Relaxed structures: NbS

In NbS, one Nb atom in 24 was replaced by Sb or W. All runs used one cell of 48 atoms, in which the atoms and the lattice relaxed.

NbS (P63/mmc), relaxed in HISS:
{"group": "P6_3/mmc", "cell": {"a": 3.264, "c": 6.581}, "sites": [["Nb", "2a", 0, 0, 0], ["S", "2d", "1/3", "2/3", 0.75]]}

Sb substituting for Nb in NbS (P63/mmc), 1 in 24, relaxed in r2SCAN:
{"group": "R-3", "cell": {"a": 11.486, "c": 20.028}, "sites": [["Nb", "3b", 0, 0, 0.5], ["Nb", "6c", 0, 0, 0.1664], ["Nb", "6c", 0, 0, 0.3321], ["Nb", "9d", 0, 0.5, 0.5], ["Nb", "9e", 0, 0.5, 0], ["Nb", "18f", 0.0068, 0.5024, 0.1663], ["Nb", "18f", 0.0147, 0.5063, 0.334], ["S", "18f", 0, 0.3333, 0.5838], ["S", "18f", 0.0014, 0.1649, 0.4159], ["S", "18f", 0.0023, 0.1769, 0.0865], ["S", "18f", 0.0036, 0.8349, 0.2478], ["Sb", "3a", 0, 0, 0]]}

Sb substituting for Nb in NbS (P63/mmc), 1 in 24, relaxed in PBEsol:
{"group": "R-3", "cell": {"a": 11.328, "c": 19.935}, "sites": [["Nb", "3b", 0, 0, 0.5], ["Nb", "6c", 0, 0, 0.1664], ["Nb", "6c", 0, 0, 0.3322], ["Nb", "9d", 0, 0.5, 0.5], ["Nb", "9e", 0, 0.5, 0], ["Nb", "18f", 0.0055, 0.5018, 0.166], ["Nb", "18f", 0.0095, 0.5038, 0.334], ["S", "18f", 0.0001, 0.667, 0.4164], ["S", "18f", 0.0004, 0.1648, 0.4158], ["S", "18f", 0.0025, 0.1765, 0.087], ["S", "18f", 0.0026, 0.8343, 0.2486], ["Sb", "3a", 0, 0, 0]]}

Sb substituting for Nb in NbS (P63/mmc), 1 in 24, relaxed in r2SCAN+SOC:
{"group": "R-3", "cell": {"a": 11.49, "c": 20.024}, "sites": [["Nb", "3b", 0, 0, 0.5], ["Nb", "6c", 0, 0, 0.1664], ["Nb", "6c", 0, 0, 0.3321], ["Nb", "9d", 0, 0.5, 0.5], ["Nb", "9e", 0, 0.5, 0], ["Nb", "18f", 0.0067, 0.5023, 0.1663], ["Nb", "18f", 0.0151, 0.5065, 0.3341], ["S", "18f", 0.0001, 0.3333, 0.5838], ["S", "18f", 0.0015, 0.165, 0.4159], ["S", "18f", 0.0023, 0.1769, 0.0865], ["S", "18f", 0.0036, 0.835, 0.2478], ["Sb", "3a", 0, 0, 0]]}

Sb substituting for Nb in NbS (P63/mmc), 1 in 24, relaxed in HSE06:
{"group": "R-3", "cell": {"a": 11.379, "c": 19.936}, "sites": [["Nb", "3b", 0, 0, 0.5], ["Nb", "6c", 0, 0, 0.1663], ["Nb", "6c", 0, 0, 0.3324], ["Nb", "9d", 0, 0.5, 0.5], ["Nb", "9e", 0, 0.5, 0], ["Nb", "18f", 0.0057, 0.5019, 0.1662], ["Nb", "18f", 0.0146, 0.5067, 0.334], ["S", "18f", 0, 0.6668, 0.4163], ["S", "18f", 0.0018, 0.1654, 0.4163], ["S", "18f", 0.0018, 0.1766, 0.0859], ["S", "18f", 0.0034, 0.8352, 0.2481], ["Sb", "3a", 0, 0, 0]]}

Sb substituting for Nb in NbS (P63/mmc), 1 in 24, relaxed in HISS:
{"group": "R-3", "cell": {"a": 11.36, "c": 19.912}, "sites": [["Nb", "3b", 0, 0, 0.5], ["Nb", "6c", 0, 0, 0.1663], ["Nb", "6c", 0, 0, 0.3326], ["Nb", "9d", 0, 0.5, 0.5], ["Nb", "9e", 0, 0.5, 0], ["Nb", "18f", 0.0059, 0.502, 0.1663], ["Nb", "18f", 0.0167, 0.5078, 0.334], ["S", "18f", 0, 0.6668, 0.4163], ["S", "18f", 0.0017, 0.1767, 0.0853], ["S", "18f", 0.0023, 0.1655, 0.4165], ["S", "18f", 0.0038, 0.8357, 0.2477], ["Sb", "3a", 0, 0, 0]]}

W substituting for Nb in NbS (P63/mmc), 1 in 24, relaxed in r2SCAN:
{"group": "R-3", "cell": {"a": 11.407, "c": 19.862}, "sites": [["Nb", "3b", 0, 0, 0.5], ["Nb", "6c", 0, 0, 0.167], ["Nb", "6c", 0, 0, 0.3335], ["Nb", "9d", 0, 0.5, 0.5], ["Nb", "9e", 0, 0.5, 0], ["Nb", "18f", 0.002, 0.5013, 0.8332], ["Nb", "18f", 0.0026, 0.5012, 0.6668], ["S", "18f", 0.0001, 0.3336, 0.9167], ["S", "18f", 0.0003, 0.8328, 0.5831], ["S", "18f", 0.0005, 0.8357, 0.9171], ["S", "18f", 0.0009, 0.1673, 0.7495], ["W", "3a", 0, 0, 0]]}

W substituting for Nb in NbS (P63/mmc), 1 in 24, relaxed in PBEsol:
{"group": "R-3", "cell": {"a": 11.26, "c": 19.769}, "sites": [["Nb", "3b", 0, 0, 0.5], ["Nb", "6c", 0, 0, 0.167], ["Nb", "6c", 0, 0, 0.3334], ["Nb", "9d", 0, 0.5, 0.5], ["Nb", "9e", 0, 0.5, 0], ["Nb", "18f", 0.0014, 0.5009, 0.8332], ["Nb", "18f", 0.0024, 0.501, 0.6667], ["S", "18f", 0.0001, 0.3336, 0.9167], ["S", "18f", 0.0003, 0.833, 0.5832], ["S", "18f", 0.0004, 0.8354, 0.917], ["S", "18f", 0.0007, 0.1673, 0.7496], ["W", "3a", 0, 0, 0]]}

W substituting for Nb in NbS (P63/mmc), 1 in 24, relaxed in r2SCAN+SOC:
{"group": "R-3", "cell": {"a": 11.41, "c": 19.859}, "sites": [["Nb", "3b", 0, 0, 0.5], ["Nb", "6c", 0, 0, 0.167], ["Nb", "6c", 0, 0, 0.3335], ["Nb", "9d", 0, 0.5, 0.5], ["Nb", "9e", 0, 0.5, 0], ["Nb", "18f", 0.002, 0.5013, 0.8332], ["Nb", "18f", 0.0025, 0.501, 0.6668], ["S", "18f", 0.0001, 0.3336, 0.9167], ["S", "18f", 0.0003, 0.8328, 0.5831], ["S", "18f", 0.0005, 0.8357, 0.9171], ["S", "18f", 0.0008, 0.1673, 0.7495], ["W", "3a", 0, 0, 0]]}

W substituting for Nb in NbS (P63/mmc), 1 in 24, relaxed in HSE06:
{"group": "R-3", "cell": {"a": 11.307, "c": 19.763}, "sites": [["Nb", "3b", 0, 0, 0.5], ["Nb", "6c", 0, 0, 0.167], ["Nb", "6c", 0, 0, 0.3337], ["Nb", "9d", 0, 0.5, 0.5], ["Nb", "9e", 0, 0.5, 0], ["Nb", "18f", 0.0019, 0.5013, 0.8332], ["Nb", "18f", 0.0021, 0.5009, 0.6668], ["S", "18f", 0.0001, 0.3331, 0.25], ["S", "18f", 0.0002, 0.8327, 0.583], ["S", "18f", 0.0005, 0.8355, 0.9171], ["S", "18f", 0.0009, 0.1672, 0.7495], ["W", "3a", 0, 0, 0]]}

W substituting for Nb in NbS (P63/mmc), 1 in 24, relaxed in HISS:
{"group": "R-3", "cell": {"a": 11.291, "c": 19.726}, "sites": [["Nb", "3b", 0, 0, 0.5], ["Nb", "6c", 0, 0, 0.1671], ["Nb", "6c", 0, 0, 0.3335], ["Nb", "9d", 0, 0.5, 0.5], ["Nb", "9e", 0, 0.5, 0], ["Nb", "18f", 0.0015, 0.5005, 0.6667], ["Nb", "18f", 0.0019, 0.5013, 0.8332], ["S", "18f", 0.0002, 0.3337, 0.9167], ["S", "18f", 0.0002, 0.8328, 0.583], ["S", "18f", 0.0005, 0.8355, 0.9172], ["S", "18f", 0.0008, 0.1673, 0.7496], ["W", "3a", 0, 0, 0]]}
